Relaxed structures: HfSSe

In HfSSe, every Hf atom was replaced by Ge, Mo or Pt. Each began in the structure of HfSSe, and the atoms and the lattice relaxed within its symmetry.

HfSSe (P63mc), relaxed in SCAN+rVV10 (VASP):
{"group": "P6_3mc", "cell": {"a": 3.676, "c": 12.273}, "sites": [["Hf", "2b", "1/3", "2/3", 0.0023], ["S", "2b", "1/3", "2/3", 0.6142], ["Se", "2a", 0, 0, 0.3716]]}

GeSSe (P63mc), relaxed in r2SCAN+rVV10 (VASP):
{"group": "P6_3mc", "cell": {"a": 3.507, "c": 11.999}, "sites": [["Ge", "2b", "1/3", "2/3", 0.9998], ["S", "2b", "1/3", "2/3", 0.6138], ["Se", "2a", 0, 0, 0.3745]]}

GeSSe (P63mc), relaxed in rev-vdW-DF2 (VASP):
{"group": "P6_3mc", "cell": {"a": 3.533, "c": 11.736}, "sites": [["Ge", "2b", "1/3", "2/3", 0.0003], ["S", "2b", "1/3", "2/3", 0.6186], ["Se", "2a", 0, 0, 0.3693]]}

GeSSe (P63mc), relaxed in LDA (GPAW):
{"group": "P6_3mc", "cell": {"a": 3.473, "c": 11.32}, "sites": [["Ge", "2b", "1/3", "2/3", 0.0004], ["S", "2b", "1/3", "2/3", 0.6217], ["Se", "2a", 0, 0, 0.3661]]}

GeSSe (P63mc), relaxed in SCAN+rVV10 (VASP):
{"group": "P6_3mc", "cell": {"a": 3.512, "c": 11.994}, "sites": [["Ge", "2b", "1/3", "2/3", 0.9999], ["S", "2b", "1/3", "2/3", 0.614], ["Se", "2a", 0, 0, 0.3742]]}

MoSSe (P63mc), unstable to distortion according to a learned potential, relaxed in r2SCAN+rVV10 (VASP):
{"group": "P6_3mc", "cell": {"a": 3.259, "c": 12.446}, "sites": [["Mo", "2b", "1/3", "2/3", 0.002], ["S", "2b", "1/3", "2/3", 0.6232], ["Se", "2a", 0, 0, 0.363]]}

MoSSe (P63mc), unstable to distortion according to a learned potential, relaxed in rev-vdW-DF2 (VASP):
{"group": "P6_3mc", "cell": {"a": 3.215, "c": 12.541}, "sites": [["Mo", "2b", "1/3", "2/3", 0.0023], ["S", "2b", "1/3", "2/3", 0.6255], ["Se", "2a", 0, 0, 0.3602]]}

MoSSe (P63mc), unstable to distortion according to a learned potential, relaxed in LDA (GPAW):
{"group": "P6_3mc", "cell": {"a": 3.158, "c": 12.188}, "sites": [["Mo", "2b", "1/3", "2/3", 0.0023], ["S", "2b", "1/3", "2/3", 0.6281], ["Se", "2a", 0, 0, 0.3577]]}

MoSSe (P63mc), unstable to distortion according to a learned potential, relaxed in SCAN+rVV10 (VASP):
{"group": "P6_3mc", "cell": {"a": 3.221, "c": 12.633}, "sites": [["Mo", "2b", "1/3", "2/3", 0.0021], ["S", "2b", "1/3", "2/3", 0.6228], ["Se", "2a", 0, 0, 0.3632]]}

PtSSe (P63mc), relaxed in r2SCAN+rVV10 (VASP):
{"group": "P6_3mc", "cell": {"a": 3.624, "c": 10.864}, "sites": [["Pt", "2b", "1/3", "2/3", 0.0002], ["S", "2b", "1/3", "2/3", 0.6116], ["Se", "2a", 0, 0, 0.3764]]}

PtSSe (P63mc), relaxed in rev-vdW-DF2 (VASP):
{"group": "P6_3mc", "cell": {"a": 3.651, "c": 10.618}, "sites": [["Pt", "2b", "1/3", "2/3", 0.0005], ["S", "2b", "1/3", "2/3", 0.6144], ["Se", "2a", 0, 0, 0.3732]]}

PtSSe (P63mc), relaxed in LDA (GPAW):
{"group": "P6_3mc", "cell": {"a": 3.61, "c": 10.185}, "sites": [["Pt", "2b", "1/3", "2/3", 0.0008], ["S", "2b", "1/3", "2/3", 0.6161], ["Se", "2a", 0, 0, 0.3713]]}

PtSSe (P63mc), relaxed in SCAN+rVV10 (VASP):
{"group": "P6_3mc", "cell": {"a": 3.603, "c": 10.871}, "sites": [["Pt", "2b", "1/3", "2/3", 0.9998], ["S", "2b", "1/3", "2/3", 0.6104], ["Se", "2a", 0, 0, 0.3779]]}

PtSSe (P63mc), held on the lattice of HfSSe, relaxed in r2SCAN+rVV10 (VASP):
{"group": "P6_3mc", "cell": {"a": 3.687, "c": 12.23}, "sites": [["Pt", "2b", "1/3", "2/3", 0.9994], ["S", "2b", "1/3", "2/3", 0.5968], ["Se", "2a", 0, 0, 0.3919]]}

PtSSe (P63mc), held on the lattice of HfSSe, relaxed in rev-vdW-DF2 (VASP):
{"group": "P6_3mc", "cell": {"a": 3.676, "c": 12.165}, "sites": [["Pt", "2b", "1/3", "2/3", 0.9997], ["S", "2b", "1/3", "2/3", 0.599], ["Se", "2a", 0, 0, 0.3894]]}

PtSSe (P63mc), held on the lattice of HfSSe, relaxed in LDA (GPAW):
{"group": "P6_3mc", "cell": {"a": 3.617, "c": 11.875}, "sites": [["Pt", "2b", "1/3", "2/3", 0.9999], ["S", "2b", "1/3", "2/3", 0.5991], ["Se", "2a", 0, 0, 0.3892]]}

PtSSe (P63mc), held on the lattice of HfSSe, relaxed in SCAN+rVV10 (VASP):
{"group": "P6_3mc", "cell": {"a": 3.676, "c": 12.27}, "sites": [["Pt", "2b", "1/3", "2/3", 0.9991], ["S", "2b", "1/3", "2/3", 0.595], ["Se", "2a", 0, 0, 0.3941]]}
